Computed properties of Pb5Sn3S8 (R-3m)

Pb5Sn3S8 was built from Cd5Sn3Se8 (R-3m; itself made from CdSe by substitution) by replacing Cd by Pb, then replacing Se by S.

Method
The geometry is from r2SCAN (500 eV cutoff) under symmetry constraints. Values from the hybrid HSE06 and PBEsol follow a separate relaxation.

Computing times, on virtual CPUs of a shared AMD EPYC server
Method | k-points | One run
r2SCAN | 4×4×4 | 79 s on 1 CPU
PBEsol | 4×4×4 | 40 s on 1 CPU
r2SCAN+rVV10 | 4×4×4 | 42 s on 1 CPU
HSE06 | 2×2×2 | 77 s on 1 CPU
HISS | 2×2×2 | 86 s on 1 CPU
One run is the wall time to compute the 16-atom cell from scratch, at fixed geometry with those k-points, plus any analysis of its bands, orbitals and charges, which differs between methods. Semilocal runs correct the energies, forces and stresses of HSE06 and HISS for a coarse k-mesh, and a single run's time leaves them out.

Spin-orbit coupling is left out of the properties listed below, though the crystal holds Pb. The formation energy's elemental references include the S8 molecule. The HSE06 k-mesh is coarse, which can put its gap about 0.1 eV off.

Structure
data_Pb5Sn3S8
_symmetry_space_group_name_H-M 'R-3m'
_symmetry_Int_Tables_number 166
_cell_length_a 8.367
_cell_length_b 8.367
_cell_length_c 20.499
_cell_angle_alpha 90
_cell_angle_beta 90
_cell_angle_gamma 120
loop_
_atom_site_label
_atom_site_fract_x
_atom_site_fract_y
_atom_site_fract_z
S1 0.1685 0.3371 0.0815
S2 0 0 0.2528
Pb1 0 0.5 0.5
Pb2 0 0 0.5
Pb3 0 0 0
Sn1 0 0.5 0

Sn has 6 S at 2.93 Å; Pb has 6 S at 2.96 to 2.99 Å.

Properties
Property | Method and value
Band gap (eV) | r2SCAN gives 0.10, HSE06 gives 0.28, PBEsol gives 0.00
Formation energy (eV/atom) | r2SCAN gives −0.582, HSE06 gives −0.484, PBEsol gives −0.525
Volume per atom (Å³) | r2SCAN gives 25.89, HSE06 gives 25.84, PBEsol gives 24.91
Bulk modulus (GPa) | PBEsol gives 60
Shear modulus (GPa) | PBEsol gives 33
Debye temperature from elasticity (K) | PBEsol gives 248

The r2SCAN gap is so narrow that the bands may be crossed or inverted.

Stability
The polar vibrations of monochalcogenides of Ge, Sn or Pb are sensitive to the pseudopotential, the basis and, with a narrow gap or none, the k-mesh. Under one functional, two programs can differ on them by tens of cm⁻¹, and even on whether the cell is stable, so a difference between methods needn't come from the functional. At 0 K, r2SCAN finds it unstable, with imaginary vibration at the zone centre (down to 81i cm⁻¹), though PBEsol finds no imaginary vibration at the zone centre.